Relaxed structures: WMo2Si6

In WMo2Si6, one Si atom in 24 (next to 4 Mo, 5 Si and 1 W) was replaced by P or Ga. All runs used one cell of 36 atoms, in which the atoms and the lattice relaxed.

WMo2Si6 (C222), relaxed in r2SCAN+D3(BJ)-ATM:
{"group": "C222", "cell": {"a": 4.569, "b": 7.908, "c": 6.57}, "sites": [["Mo", "4k", 0.25, 0.25, 0.8334], ["Si", "4h", 0, 0.1644, 0.5], ["Si", "8l", 0.2449, 0.0819, 0.1661], ["W", "2c", 0, 0.5, 0.5]]}

P substituting for Si (next to 4 Mo, 5 Si and 1 W) in WMo2Si6 (C222), 1 in 24, relaxed in r2SCAN:
36
Lattice="-4.5934 -0.0106 -6.5993 4.5792 -0.0119 -6.5894 -4.5852 -7.9291 -0.0186" pbc="T T T"
Si -3.464 -7.304 -12.102
Si -3.427 -4.636 -12.102
Si -1.186 -3.335 -12.107
Si -1.13 -0.67 -12.096
Si -4.6 -6.638 -9.913
Si -2.304 -5.281 -9.899
W -4.591 -3.979 -9.906
Si -2.306 -2.667 -9.905
Si -0.021 -1.331 -9.924
W -2.301 -0.021 -9.89
W 2.273 -0.02 -9.846
Si -5.739 -7.281 -7.707
Si -1.1 -7.283 -7.696
Mo -3.45 -5.978 -7.705
Si -5.757 -4.627 -7.701
Si -1.183 -4.622 -7.701
Si 1.165 -3.357 -7.701
Si -3.422 -3.327 -7.702
Mo -1.136 -1.988 -7.698
Si -3.472 -0.668 -7.696
P 1.094 -0.654 -7.688
Si -3.471 -7.274 -5.488
Mo -5.741 -5.965 -5.504
Mo -1.149 -5.957 -5.51
Si -3.419 -4.625 -5.515
Si -1.173 -3.326 -5.51
Mo -3.433 -1.998 -5.511
Mo 1.133 -1.977 -5.533
Si -1.147 -0.659 -5.483
Si -4.59 -6.633 -3.309
Si -2.295 -5.27 -3.31
W -4.591 -3.967 -3.316
Si -2.293 -2.67 -3.311
Si 0.001 -1.31 -3.299
Mo -3.434 -5.953 -1.113
Mo -1.155 -1.983 -1.105

P substituting for Si (next to 4 Mo, 5 Si and 1 W) in WMo2Si6 (C222), 1 in 24, relaxed in PBEsol:
36
Lattice="-4.5852 -0.0112 -6.5904 4.5703 -0.0113 -6.58 -4.5777 -7.9139 -0.0189" pbc="T T T"
Si -3.46 -7.289 -12.087
Si -3.424 -4.628 -12.086
Si -1.184 -3.327 -12.092
Si -1.132 -0.671 -12.079
Si -4.592 -6.625 -9.897
Si -2.3 -5.272 -9.886
W -4.583 -3.971 -9.889
Si -2.302 -2.661 -9.891
Si -0.018 -1.328 -9.906
W -2.296 -0.021 -9.875
W 2.268 -0.02 -9.838
Si -5.726 -7.269 -7.695
Si -1.109 -7.267 -7.684
Mo -3.441 -5.971 -7.695
Si -5.749 -4.619 -7.69
Si -1.177 -4.616 -7.69
Si -3.415 -3.321 -7.69
Si 1.158 -3.343 -7.69
Mo -1.13 -1.984 -7.687
Si -3.467 -0.666 -7.684
P 1.102 -0.659 -7.676
Si -3.463 -7.262 -5.484
Mo -5.73 -5.954 -5.499
Mo -1.148 -5.945 -5.499
Si -3.416 -4.619 -5.509
Si -1.17 -3.319 -5.502
Mo -3.428 -1.994 -5.507
Mo 1.13 -1.972 -5.522
Si -1.143 -0.66 -5.479
Si -4.582 -6.618 -3.305
Si -2.292 -5.261 -3.304
W -4.583 -3.959 -3.313
Si -2.291 -2.663 -3.308
Si 0 -1.309 -3.294
Mo -3.43 -5.941 -1.111
Mo -1.162 -1.974 -1.104

P substituting for Si (next to 4 Mo, 5 Si and 1 W) in WMo2Si6 (C222), 1 in 24, relaxed in r2SCAN+D3(BJ)-ATM:
36
Lattice="-4.5779 -0.0104 -6.5812 4.5638 -0.012 -6.5714 -4.5695 -7.9024 -0.0185" pbc="T T T"
Si -3.453 -7.279 -12.069
Si -3.415 -4.62 -12.069
Si -1.182 -3.324 -12.074
Si -1.126 -0.668 -12.063
Si -4.584 -6.615 -9.885
Si -2.296 -5.263 -9.872
W -4.575 -3.965 -9.878
Si -2.298 -2.658 -9.878
Si -0.021 -1.326 -9.896
W -2.293 -0.021 -9.863
W 2.265 -0.021 -9.82
Si -5.719 -7.256 -7.685
Si -1.097 -7.259 -7.676
Mo -3.438 -5.958 -7.683
Si -5.737 -4.611 -7.68
Si -1.178 -4.607 -7.68
Si -3.41 -3.315 -7.681
Si 1.161 -3.345 -7.68
Mo -1.132 -1.981 -7.676
Si -3.46 -0.665 -7.674
P 1.092 -0.652 -7.667
Si -3.458 -7.25 -5.473
Mo -5.721 -5.944 -5.489
Mo -1.144 -5.937 -5.495
Si -3.408 -4.61 -5.501
Si -1.169 -3.315 -5.495
Mo -3.422 -1.991 -5.496
Mo 1.129 -1.97 -5.517
Si -1.143 -0.657 -5.468
Si -4.574 -6.61 -3.3
Si -2.288 -5.253 -3.301
W -4.575 -3.953 -3.307
Si -2.285 -2.661 -3.302
Si 0.001 -1.306 -3.29
Mo -3.422 -5.933 -1.11
Mo -1.153 -1.975 -1.102

Ga substituting for Si (next to 4 Mo, 5 Si and 1 W) in WMo2Si6 (C222), 1 in 24, relaxed in r2SCAN:
36
Lattice="-4.5973 0.0058 -6.5642 4.6064 0.0086 -6.5706 -4.6042 -7.9711 0.0119" pbc="T T T"
Si -3.479 -7.308 -12.034
Si -3.418 -4.625 -12.035
Si -1.164 -3.323 -12.035
Si -1.128 -0.642 -12.048
Si -0.003 -1.295 -9.853
Si -4.592 -6.655 -9.831
Si -2.295 -5.287 -9.848
Si -2.297 -2.679 -9.843
Si -1.129 -7.315 -7.659
Si -5.77 -4.629 -7.651
Si -1.177 -4.626 -7.65
Si -3.428 -3.324 -7.653
Mo -1.183 -2.002 -7.657
Si -3.468 -0.648 -7.656
Ga 1.135 -0.647 -7.661
Si -5.731 -7.307 -7.649
Mo -3.449 -5.931 -7.649
Si 1.182 -3.32 -7.649
Si -3.477 -7.306 -5.465
Mo -5.748 -5.966 -5.469
Mo -1.147 -5.974 -5.472
Si -3.423 -4.625 -5.465
Si -1.178 -3.328 -5.464
Mo -3.453 -1.989 -5.461
Si -1.104 -0.642 -5.489
Mo 1.158 -2.008 -5.436
W -6.882 -7.957 -3.311
W -2.302 -7.957 -3.275
Si -4.601 -6.654 -3.275
Si -2.297 -5.293 -3.277
W -4.598 -3.987 -3.269
W -0.003 -3.991 -3.285
Si -2.3 -2.663 -3.271
Si 0.001 -1.302 -3.283
Mo -3.455 -5.977 -1.081
Mo -1.115 -2.011 -1.092

Ga substituting for Si (next to 4 Mo, 5 Si and 1 W) in WMo2Si6 (C222), 1 in 24, relaxed in PBEsol:
36
Lattice="-4.5901 0.006 -6.5526 4.599 0.0085 -6.5588 -4.5967 -7.9569 0.0119" pbc="T T T"
Si -3.472 -7.293 -12.014
Si -3.415 -4.619 -12.015
Si -1.161 -3.315 -12.015
Si -1.127 -0.642 -12.027
Si -4.584 -6.641 -9.815
Si -2.291 -5.279 -9.83
Si -2.293 -2.672 -9.825
Si -0.002 -1.294 -9.834
Si -5.721 -7.293 -7.635
Si -1.13 -7.3 -7.644
Mo -3.443 -5.921 -7.635
Si -5.76 -4.622 -7.636
Si -1.173 -4.619 -7.636
Si -3.424 -3.317 -7.638
Si 1.178 -3.311 -7.635
Mo -1.181 -1.998 -7.643
Si -3.462 -0.648 -7.642
Ga 1.135 -0.648 -7.647
Si -3.47 -7.292 -5.457
Mo -5.739 -5.956 -5.46
Mo -1.145 -5.963 -5.462
Si -3.418 -4.619 -5.456
Si -1.174 -3.32 -5.455
Mo -3.448 -1.985 -5.451
Si -1.105 -0.643 -5.48
Mo 1.156 -2.005 -5.427
W -6.872 -7.943 -3.304
W -2.298 -7.943 -3.269
Si -4.594 -6.641 -3.269
Si -2.294 -5.285 -3.271
W -4.59 -3.979 -3.263
W -0.003 -3.983 -3.279
Si -2.296 -2.657 -3.266
Si 0.001 -1.301 -3.277
Mo -3.45 -5.966 -1.079
Mo -1.113 -2.007 -1.089

Ga substituting for Si (next to 4 Mo, 5 Si and 1 W) in WMo2Si6 (C222), 1 in 24, relaxed in r2SCAN+D3(BJ)-ATM:
36
Lattice="-4.5821 0.0058 -6.5465 4.5911 0.0084 -6.5528 -4.5889 -7.9445 0.0118" pbc="T T T"
Si -3.467 -7.284 -12.002
Si -3.407 -4.61 -12.003
Si -1.16 -3.311 -12.003
Si -1.124 -0.64 -12.016
Si -4.576 -6.633 -9.805
Si -2.287 -5.27 -9.821
Si -2.289 -2.671 -9.816
Si -0.003 -1.29 -9.827
Si -5.711 -7.283 -7.628
Si -1.125 -7.29 -7.638
Mo -3.437 -5.912 -7.628
Si -5.751 -4.613 -7.63
Si -1.173 -4.61 -7.63
Si -3.416 -3.313 -7.632
Si 1.178 -3.309 -7.628
Mo -1.179 -1.995 -7.637
Si -3.457 -0.646 -7.635
Ga 1.131 -0.645 -7.64
Si -3.465 -7.282 -5.45
Mo -1.143 -5.954 -5.457
Mo -5.729 -5.947 -5.454
Si -3.411 -4.61 -5.451
Si -1.101 -0.64 -5.475
Si -1.174 -3.317 -5.449
Mo -3.442 -1.982 -5.446
Mo 1.154 -2.001 -5.422
W -6.86 -7.931 -3.301
W -2.294 -7.931 -3.266
Si -4.586 -6.633 -3.266
Si -2.29 -5.275 -3.268
W -4.583 -3.974 -3.261
W -0.003 -3.977 -3.276
Si -2.292 -2.654 -3.262
Si 0.001 -1.297 -3.274
Mo -3.444 -5.957 -1.079
Mo -1.111 -2.004 -1.088
